Hexagonal TaMoN2I2 from first principles

The starting structure is that of MoS2 (P6_3/mmc), with S replaced by equal parts of N and I and half of the Mo replaced by Ta in one ordered arrangement.

PBE+D3(BJ): plane-wave DFT (GPAW), gave the structure

Computing times, on virtual CPUs of a shared Intel Xeon (Granite Rapids) server
Method | k-points | One run
PBE+D3(BJ) (GPAW) | 13×13×3 | 2.5 min on 2 CPUs
r2SCAN (VASP) | 13×13×3 | not given
One run is the wall time to compute the 6-atom cell from scratch, at fixed geometry with those k-points, plus any analysis of its bands, orbitals and charges, which differs between methods.

A machine-learned potential finds that this structure, once disturbed, distorts and gains at least 290 meV per atom. The density of states is a broadened average over interpolated bands, and can be 20% or more from the value at the Fermi level itself. The formation energy's elemental references include the I2 molecule.

data_TaMoN2I2
_symmetry_space_group_name_H-M 'P-6m2'
_symmetry_Int_Tables_number 187
_cell_length_a 3.215
_cell_length_b 3.215
_cell_length_c 11.362
_cell_angle_alpha 90
_cell_angle_beta 90
_cell_angle_gamma 120
loop_
_atom_site_label
_atom_site_fract_x
_atom_site_fract_y
_atom_site_fract_z
N1 0.6667 0.3333 0.4033
Mo1 0.6667 0.3333 0
I1 0.3333 0.6667 0.1814
Ta1 0.3333 0.6667 0.5

Property | PBE+D3(BJ)
Formation energy (eV/atom) | 0.091
Volume per atom (Å³) | 16.96
Density of states at E_F (states/eV per atom) | 0.70

It has no band gap in PBE+D3(BJ), and the states at the Fermi level are mainly Ta d and Mo d.

At 0 K, PBE+D3(BJ) in our DFT code finds it unstable, with imaginary vibration at the zone centre (down to 304i cm⁻¹). In PBE+D3(BJ) it is unstable against its elements.